Relaxed structures: V3Cu

In V3Cu, one V atom in 24 was replaced by Cr, Mn or Mo. All runs used one cell of 32 atoms, in which the atoms and the lattice relaxed.

V3Cu (Pm-3n), spin-polarized, relaxed in PBEsol:
{"group": "Pm-3n", "cell": {"a": 4.649}, "sites": [["Cu", "2a", 0, 0, 0], ["V", "6d", 0, 0.25, 0.5]]}

Cr substituting for V in V3Cu (Pm-3n), 1 in 24, spin-polarized, relaxed in PBEsol:
{"group": "I-4m2", "cell": {"a": 9.286, "c": 9.28}, "sites": [["Cr", "2d", 0, 0.5, 0.75], ["Cu", "8i", 0, 0.2475, 0.873], ["Cu", "8i", 0, 0.2514, 0.3773], ["V", "2a", 0, 0, 0], ["V", "2b", 0, 0, 0.5], ["V", "2c", 0, 0.5, 0.25], ["V", "4e", 0, 0, 0.2565], ["V", "4f", 0, 0.5, 0.5123], ["V", "16j", 0.122, 0.2511, 0.1252], ["V", "16j", 0.1283, 0.2516, 0.6259]]}

Cr substituting for V in V3Cu (Pm-3n), 1 in 24, spin-polarized, relaxed in r2SCAN (doubtful):
{"group": "I-4m2", "cell": {"a": 9.364, "c": 9.453}, "sites": [["Cr", "2a", 0, 0, 0], ["Cu", "8i", 0, 0.2496, 0.3743], ["Cu", "8i", 0, 0.2504, 0.8758], ["V", "2b", 0, 0, 0.5], ["V", "2c", 0, 0.5, 0.25], ["V", "2d", 0, 0.5, 0.75], ["V", "4e", 0, 0, 0.247], ["V", "4f", 0, 0.5, 0.0015], ["V", "16j", 0.1237, 0.2498, 0.6248], ["V", "16j", 0.1256, 0.2499, 0.1247]]}

Mn substituting for V in V3Cu (Pm-3n), 1 in 24, spin-polarized, relaxed in PBEsol:
{"group": "I-4m2", "cell": {"a": 9.276, "c": 9.276}, "sites": [["Cu", "8i", 0, 0.2475, 0.8729], ["Cu", "8i", 0, 0.251, 0.3771], ["Mn", "2d", 0, 0.5, 0.75], ["V", "2a", 0, 0, 0], ["V", "2b", 0, 0, 0.5], ["V", "2c", 0, 0.5, 0.25], ["V", "4e", 0, 0, 0.2563], ["V", "4f", 0, 0.5, 0.5137], ["V", "16j", 0.1226, 0.2518, 0.1255], ["V", "16j", 0.1277, 0.2524, 0.626]]}

Mo substituting for V in V3Cu (Pm-3n), 1 in 24, spin-polarized, relaxed in PBEsol:
{"group": "I-4m2", "cell": {"a": 9.319, "c": 9.316}, "sites": [["Cu", "8i", 0, 0.2471, 0.8773], ["Cu", "8i", 0, 0.2496, 0.3749], ["Mo", "2d", 0, 0.5, 0.75], ["V", "2a", 0, 0, 0], ["V", "2b", 0, 0, 0.5], ["V", "2c", 0, 0.5, 0.25], ["V", "4e", 0, 0, 0.2499], ["V", "4f", 0, 0.5, 0.0046], ["V", "16j", 0.1254, 0.2508, 0.1254], ["V", "16j", 0.1257, 0.2498, 0.6253]]}

Mo substituting for V in V3Cu (Pm-3n), 1 in 24, spin-polarized, relaxed in r2SCAN (doubtful):
{"group": "I-4m2", "cell": {"a": 9.383, "c": 9.43}, "sites": [["Cu", "8i", 0, 0.2493, 0.3735], ["Cu", "8i", 0, 0.253, 0.8722], ["Mo", "2a", 0, 0, 0], ["V", "2b", 0, 0, 0.5], ["V", "2c", 0, 0.5, 0.25], ["V", "2d", 0, 0.5, 0.75], ["V", "4e", 0, 0, 0.2524], ["V", "4f", 0, 0.5, 0.0023], ["V", "16j", 0.1238, 0.2497, 0.624], ["V", "16j", 0.1263, 0.2499, 0.1238]]}
